Computed properties of K4PbTe3 (I4/mcm)

This crystal was derived from Tl4PbTe3 (I4/mcm) by replacing Tl by K.

The geometry is from r2SCAN (VASP, 450 eV cutoff) under symmetry constraints. Single-point runs followed with the hybrid PBE0 (VASP). Values from PBEsol (Quantum ESPRESSO) and the machine-learned potential PET-OMAD-S follow a separate relaxation.

Computing times, on virtual CPUs of a shared Intel Xeon server
Method | k-points | One run
r2SCAN (VASP) | 4×4×4 | not given
r2SCAN (GPAW) | 4×4×4 | 20 min on 8 CPUs
PBEsol (Quantum ESPRESSO) | 4×4×4 | not given
PBE0 (VASP) | 2×2×2 | not given
PET-OMAD-S | n/a | under 1 s on 1 CPU
One run is the wall time to compute the 16-atom cell from scratch, at fixed geometry with those k-points, plus any analysis of its bands, orbitals and charges, which differs between methods.

A machine-learned potential finds that this structure, once disturbed, distorts and gains at least 53 meV per atom. Spin-orbit coupling is left out of the properties listed below, though the crystal holds Pb and Te.

data_K4PbTe3
_symmetry_space_group_name_H-M 'I4/mcm'
_symmetry_Int_Tables_number 140
_cell_length_a 9.328
_cell_length_b 9.328
_cell_length_c 13.527
_cell_angle_alpha 90
_cell_angle_beta 90
_cell_angle_gamma 90
loop_
_atom_site_label
_atom_site_fract_x
_atom_site_fract_y
_atom_site_fract_z
Te1 0.3436 0.1564 0
Te2 0 0 0.25
K1 0.1517 0.3483 0.1511
Pb1 0 0 0

Band gap (eV): r2SCAN gives 1.38, PBE0 gives 2.21, PBEsol gives 1.01
Formation energy (eV/atom): r2SCAN gives −0.957, PBEsol gives −0.761, PET-OMAD-S gives −0.771
Volume per atom (Å³): r2SCAN gives 36.78, PBEsol gives 35.22, PET-OMAD-S gives 35.42
Bulk modulus (GPa): PET-OMAD-S gives 18
Harmonic-mean electron mass (m_e): r2SCAN gives 0.153, PBEsol gives 0.131
Harmonic-mean hole mass (m_e): r2SCAN gives 0.24, PBEsol gives 0.20

In r2SCAN the gap is direct; the valence edge is mainly Te p and Pb s; the conduction edge is mainly Pb p.

At 0 K, PET-OMAD-S finds it unstable, with imaginary vibration at the zone centre (down to 56i cm⁻¹).